RbInSiO4 (P63)

RbInSiO4 was built from KAlSiO4 (P63) by replacing K by Rb, then replacing Al by In.

Method
VASP relaxed the cell in PBE, with PBE PAW potentials (O, Si, Rb_sv, In_d), a 520 eV cutoff, Gaussian smearing of 0.02 eV. That geometry also served for the hybrid HSE06@PBE (GPAW) and r2SCAN (VASP). A copy was also relaxed with the machine-learned potential MACE-MPA-0.

Computing times, on virtual CPUs of a shared server
Method | k-points | One run
PBE (VASP) | 6×6×3 | not given
r2SCAN (VASP) | 6×6×3 | not given
HSE06@PBE (GPAW) | 3×3×2 | 2.7 min on 4 CPUs
MACE-MPA-0 | n/a | under 1 s on 1 CPU
One run is the wall time to compute the 14-atom cell from scratch, at fixed geometry with those k-points, plus any analysis of its bands, orbitals and charges, which differs between methods.

Structure
Hexagonal, P63 (No. 173), with a = 5.547 Å, c = 9.443 Å
O 6c (0.0500, 0.6624, 0.012), 2b (1/3, 2/3, 0.242)
In 2b (1/3, 2/3, 0.459)
Si 2b (1/3, 2/3, 0.069)
Rb 2a (0, 0, 0.253)

In has 4 O at 2.05 Å; Si has 4 O at 1.63 to 1.65 Å.

Properties
Property | Method and value
Band gap (eV) | PBE gives 2.79, HSE06@PBE gives 4.48, r2SCAN gives 3.33
Formation energy (eV/atom) | PBE gives −2.157, MACE-MPA-0 gives −2.307
Volume per atom (Å³) | PBE gives 17.97, MACE-MPA-0 gives 18.05
Harmonic-mean electron mass (m_e) | PBE gives 0.474, r2SCAN gives 0.478

In PBE the gap is indirect; the valence edge is mainly O p.

Stability
At 0 K, MACE-MPA-0 finds it unstable, with imaginary vibration at the zone centre (down to 28i cm⁻¹).